Relaxed structures: Mn2AlB2

The amount of Mo in Mn2AlB2 was varied, by putting it in place of one Mn atom in cells of 25 and 10 atoms. In each cell the atoms and the lattice relaxed.

Mo substituting for Mn in Mn2AlB2 (Cmmm), 10% Mo, spin-polarized, relaxed in PBEsol (VASP):
25
Lattice="2.89 0 5.6954 1.445 5.5234 2.8477 -5.7821 0 2.8488" pbc="T T T"
B 0.001 2.262 2.805
B -1.461 3.231 2.803
Al -2.926 0.017 2.895
Al 0.042 0.018 2.889
Mn -4.318 1.614 4.264
Mn -1.449 1.626 4.279
Mn 1.448 1.626 4.265
Mn -2.889 3.901 4.267
Mo -0.001 3.978 4.272
Al -0.043 0.018 5.654
B -2.892 2.266 5.696
B -0.003 2.262 5.739
B 2.894 2.268 5.704
B -4.317 3.245 5.652
B -1.467 3.245 5.74
B 1.46 3.231 5.74
Mn -1.465 1.614 7.128
Mn 1.444 1.57 7.12
Mn -2.895 3.901 7.126
Mn -0.008 3.901 7.149
Mn 2.897 3.901 7.09
Al -2.858 0.017 8.498
B -0.005 2.268 8.535
B -1.447 3.255 8.544
Al -1.447 5.52 8.544

Mo substituting for Mn in Mn2AlB2 (Cmmm), 25% Mo, spin-polarized, relaxed in PBEsol (VASP):
10
Lattice="-2.9123 0.0004 2.9328 2.9123 -0.0004 2.9328 1.4555 5.5524 0" pbc="T T T"
Mn 1.453 1.661 1.466
Mo -0.004 3.981 1.466
Al 0.001 0.04 2.931
Al 2.913 0.039 2.934
B 2.912 2.266 2.899
B -1.456 3.234 2.931
B 1.456 3.233 2.934
B 0 2.266 2.967
Mn 1.458 1.604 4.399
Mn 0.003 3.886 4.399
